SnHfGe2 (P3m1)

This crystal was modelled from SnSiGe2 (P3m1; itself made from SiGe by substitution) by replacing Si by Hf.

Our DFT code relaxed the cell in r2SCAN, with our DFT code's soft PAW datasets, plane waves to 500 eV, Gaussian smearing of 0.1 eV. A copy was also relaxed with the hybrid HSE06 (our DFT code), PBEsol (our DFT code) and the machine-learned potential PET-OMat-S.

Computing times, on virtual CPUs of a shared AMD EPYC server
Method | k-points | One run
r2SCAN (our DFT code) | 8×8×2 | 84 s on 1 CPU
PBEsol (our DFT code) | 8×8×2 | 59 s on 1 CPU
revTPSS (VASP) | 8×8×2 | not given
mTASK (VASP) | 8×8×2 | not given
HSE06 (our DFT code) | 8×8×2 | 76 s on 12 CPUs
PET-OMat-S | n/a | under 1 s on 1 CPU
One run is the wall time to compute the 12-atom cell from scratch, at fixed geometry with those k-points, plus any analysis of its bands, orbitals and charges, which differs between methods.

The density of states is a broadened average over interpolated bands, and can be 20% or more from the value at the Fermi level itself.

data_SnHfGe2
_symmetry_space_group_name_H-M 'P3m1'
_symmetry_Int_Tables_number 156
_cell_length_a 4.327
_cell_length_b 4.327
_cell_length_c 21.129
_cell_angle_alpha 90
_cell_angle_beta 90
_cell_angle_gamma 120
loop_
_atom_site_label
_atom_site_fract_x
_atom_site_fract_y
_atom_site_fract_z
Hf1 0 0 0.0022
Hf2 0.6667 0.3333 0.3379
Hf3 0 0 0.4973
Ge1 0.3333 0.6667 0.0417
Ge2 0.6667 0.3333 0.2119
Ge3 0 0 0.373
Ge4 0.3333 0.6667 0.5386
Ge5 0.6667 0.3333 0.7067
Ge6 0 0 0.8758
Sn1 0.3333 0.6667 0.1679
Sn2 0.3333 0.6667 0.6645
Sn3 0.6667 0.3333 0.8323

Property | r2SCAN | HSE06 | PBEsol | PET-OMat-S
Band gap (eV) | 0.13 | 0.29 | 0.00 | n/a
Formation energy (eV/atom) | 0.181 | 0.222 | 0.263 | 0.223
Volume per atom (Å³) | 28.55 | 28.76 | 28.11 | 29.41
Density of states within 0.4 eV of E_F (states/eV per atom) | n/a | n/a | 0.28 | n/a
Highest phonon at Γ (cm⁻¹) | 235 | n/a | 235 | 220

At 0 K, r2SCAN finds no imaginary vibration at the zone centre, though PBEsol finds a vibration that is very soft or unstable. In r2SCAN it is unstable against its elements.